Crystal record: CoPtNi2 (P2/m)

The starting structure is that of Ni (Fm-3m), with 1/4 of the Ni replaced by Pt and 1/4 of the Ni replaced by Co in one ordered arrangement.

The geometry is from PBEsol (VASP, 450 eV cutoff) under symmetry constraints. Values from the machine-learned potential PET-OMat-S follow a separate relaxation.

Computing times, on virtual CPUs of a shared server
Method | k-points | One run
PBEsol (VASP) | 10×16×10 | 2.8 min on 4 CPUs
PET-OMat-S | n/a | under 1 s on 1 CPU
One run is the wall time to compute the 4-atom cell from scratch, at fixed geometry with those k-points, plus any analysis of its bands, orbitals and charges, which differs between methods.

The density of states is a broadened average over interpolated bands, and can be 20% or more from the value at the Fermi level itself. Bulk CoPtNi2 was computed with parallel spins. At its relaxed geometry under PBEsol, the lower of two antiparallel starts ends about 45 meV per magnetic atom higher, and no other order was tried.

The crystal is monoclinic (P2/m). Its primitive cell in POSCAR format:
CoPtNi2
1.0
4.387 0 0.0198
0 2.5942 0
-1.4437 0 4.1278
Co Ni Pt
1 2 1
Direct
0.5 0 0.5
0 0 0
0.5 0.5 0
0 0.5 0.5

At 0 K, PET-OMat-S finds no imaginary vibration in a supercell of 64 atoms.

Property | Method and value
Formation energy (eV/atom) | PBEsol gives −0.024, PET-OMat-S gives −0.035
Spin moment per atom (μB) | PBEsol gives 0.84
Volume per atom (Å³) | PBEsol gives 11.76, PET-OMat-S gives 12.21
Bulk modulus (GPa) | PET-OMat-S gives 179
Density of states within 0.4 eV of E_F (states/eV per atom) | PBEsol gives 1.34

It has no band gap in PBEsol, and the states at the Fermi level are mainly Ni d and Co d.